Relaxed structures: La2AgSi2

Films of La2AgSi2 with (010) faces were cut to different thicknesses. Each has the bulk's composition, and bare surfaces. Indices refer to the conventional cell of the ordered crystal (C2/m). The in-plane lattice was held at the bulk's, and all atoms relaxed.

The (010) surface of La2AgSi2 (C2/m), 4.4 Å film, relaxed in PBEsol (VASP):
20
Lattice="11.0554 -0.0005 0 -5.4977 9.5592 0 0 0 15.2134" pbc="T T F"
La 4.698 3.398 6.183
La 0.86 6.161 6.183
Ag 8.29 0.209 6.494
Ag -2.732 9.35 6.494
La 0.221 2.037 6.586
La 5.337 7.522 6.586
Si -1.579 4.556 6.76
Si 7.136 5.002 6.76
Si 6.097 1.025 7.455
Si -0.539 8.534 7.455
Si 2.21 3.754 7.759
Si 3.348 5.805 7.759
Si 9.885 0.223 8.454
Si -4.327 9.336 8.454
La 8.086 2.742 8.627
La -2.528 6.816 8.627
Ag 0.016 4.57 8.719
Ag 5.541 4.989 8.719
La 3.609 1.381 9.03
La 1.949 8.178 9.03

The (010) surface of La2AgSi2 (C2/m), 6.6 Å film, relaxed in PBEsol (VASP):
30
Lattice="11.0554 -0.0005 0 -5.4977 9.5592 0 0 0 17.4268" pbc="T T F"
Si -1.718 4.034 6.422
Si 7.276 5.525 6.422
Ag 8.623 1.302 6.547
Ag -3.065 8.257 6.547
La 4.621 3.888 6.576
La 0.937 5.671 6.576
La 0.695 1.831 6.654
La 4.862 7.728 6.654
Si 6.048 1.05 6.755
Si -0.491 8.509 6.755
Si 9.972 0.493 8.713
La 3.775 0.933 8.713
La 7.448 3.046 8.713
Si 2.258 3.658 8.713
Ag -0.473 3.764 8.713
Ag 6.031 5.795 8.713
Si 3.3 5.901 8.713
La -1.89 6.512 8.713
La 1.782 8.626 8.713
Si -4.415 9.066 8.713
Si 6.048 1.05 10.672
Si -0.491 8.509 10.672
La 0.695 1.831 10.773
La 4.862 7.728 10.773
Ag 8.623 1.302 10.88
La 4.621 3.888 10.851
La 0.937 5.671 10.851
Ag -3.065 8.257 10.88
Si -1.718 4.034 11.005
Si 7.276 5.525 11.005

The (010) surface of La2AgSi2 (C2/m), 8.9 Å film, relaxed in PBEsol (VASP):
40
Lattice="11.0554 -0.0005 0 -5.4977 9.5592 0 0 0 19.6403" pbc="T T F"
La 4.703 3.824 6.489
Si -1.782 4.024 6.455
Si 7.34 5.534 6.455
La 0.855 5.734 6.489
Ag 8.515 1.393 6.552
La 0.584 1.941 6.575
La 4.974 7.618 6.575
Ag -2.957 8.166 6.552
Si 6.023 1.078 6.793
Si -0.465 8.481 6.793
Si 9.925 0.42 8.541
Si 2.252 3.669 8.462
Si 3.306 5.89 8.462
Si -4.367 9.138 8.541
Ag -0.472 3.917 8.726
Ag 6.03 5.641 8.726
La 3.886 0.931 8.824
La 1.671 8.627 8.824
La 7.558 2.912 8.946
La -2 6.647 8.946
La 0.749 1.867 10.694
La 4.809 7.692 10.694
La 4.42 3.848 10.817
La 1.138 5.711 10.817
Ag 8.779 0.862 10.914
Ag -3.221 8.697 10.914
Si -1.618 4.359 11.1
Si 7.176 5.2 11.1
Si 6.055 1.11 11.178
Si -0.497 8.448 11.178
Si 2.283 3.702 12.847
Si 3.274 5.857 12.847
La 7.722 2.838 13.066
Ag -0.208 3.386 13.088
Ag 5.766 6.172 13.088
La -2.165 6.72 13.066
Si 10.089 0.755 13.186
La 3.603 0.955 13.151
La 1.954 8.604 13.151
Si -4.531 8.804 13.186
